Relaxed structures: Sc6In2N

In Sc6In2N, every Sc atom was replaced by Al, Ga, La or Lu. Each began in the structure of Sc6In2N, and the atoms and the lattice relaxed within its symmetry.

Sc6In2N (Fm-3m), relaxed in PBEsol (VASP):
{"group": "Fm-3m", "cell": {"a": 8.909}, "sites": [["In", "8c", 0.25, 0.25, 0.25], ["N", "4a", 0, 0, 0], ["Sc", "24e", 0, 0, 0.244]]}

Sc6In2N (Fm-3m), relaxed in vdW-DF-cx (Quantum ESPRESSO):
{"group": "Fm-3m", "cell": {"a": 8.911}, "sites": [["In", "8c", 0.25, 0.25, 0.25], ["N", "4a", 0, 0, 0], ["Sc", "24e", 0, 0, 0.2446]]}

Sc6In2N (Fm-3m), relaxed in TM (VASP):
{"group": "Fm-3m", "cell": {"a": 8.966}, "sites": [["In", "8c", 0.25, 0.25, 0.25], ["N", "4a", 0, 0, 0], ["Sc", "24e", 0, 0, 0.2456]]}

Al6In2N (Fm-3m), unstable to distortion according to a learned potential, relaxed in TM (VASP):
{"group": "Fm-3m", "cell": {"a": 8.38}, "sites": [["Al", "24e", 0, 0, 0.2494], ["In", "8c", 0.25, 0.25, 0.25], ["N", "4a", 0, 0, 0]]}

Ga6In2N (Fm-3m), unstable to distortion according to a learned potential, relaxed in TM (VASP):
{"group": "Fm-3m", "cell": {"a": 8.7}, "sites": [["Ga", "24e", 0, 0, 0.2504], ["In", "8c", 0.25, 0.25, 0.25], ["N", "4a", 0, 0, 0]]}

La6In2N (Fm-3m), relaxed in vdW-DF-cx (Quantum ESPRESSO):
{"group": "Fm-3m", "cell": {"a": 10.115}, "sites": [["In", "8c", 0.25, 0.25, 0.25], ["La", "24e", 0, 0, 0.2454], ["N", "4a", 0, 0, 0]]}

La6In2N (Fm-3m), relaxed in TM (VASP):
{"group": "Fm-3m", "cell": {"a": 10.179}, "sites": [["In", "8c", 0.25, 0.25, 0.25], ["La", "24e", 0, 0, 0.2445], ["N", "4a", 0, 0, 0]]}

Lu6In2N (Fm-3m), relaxed in r2SCAN (VASP):
{"group": "Fm-3m", "cell": {"a": 9.427}, "sites": [["In", "8c", 0.25, 0.25, 0.25], ["Lu", "24e", 0, 0, 0.2465], ["N", "4a", 0, 0, 0]]}

Lu6In2N (Fm-3m), relaxed in TM (VASP):
{"group": "Fm-3m", "cell": {"a": 9.345}, "sites": [["In", "8c", 0.25, 0.25, 0.25], ["Lu", "24e", 0, 0, 0.2465], ["N", "4a", 0, 0, 0]]}

Lu6In2N (Fm-3m), relaxed in vdW-DF-cx (SIESTA):
{"group": "Fm-3m", "cell": {"a": 9.328}, "sites": [["In", "8c", 0.25, 0.25, 0.25], ["Lu", "24e", 0, 0, 0.2475], ["N", "4a", 0, 0, 0]]}

Lu6In2N (Fm-3m), held on the lattice of Sc6In2N, relaxed in PBEsol (VASP):
{"group": "Fm-3m", "cell": {"a": 8.909}, "sites": [["In", "8c", 0.25, 0.25, 0.25], ["Lu", "24e", 0, 0, 0.2494], ["N", "4a", 0, 0, 0]]}

Lu6In2N (Fm-3m), held on the lattice of Sc6In2N, relaxed in TM (VASP):
{"group": "Fm-3m", "cell": {"a": 8.966}, "sites": [["In", "8c", 0.25, 0.25, 0.25], ["Lu", "24e", 0, 0, 0.2498], ["N", "4a", 0, 0, 0]]}
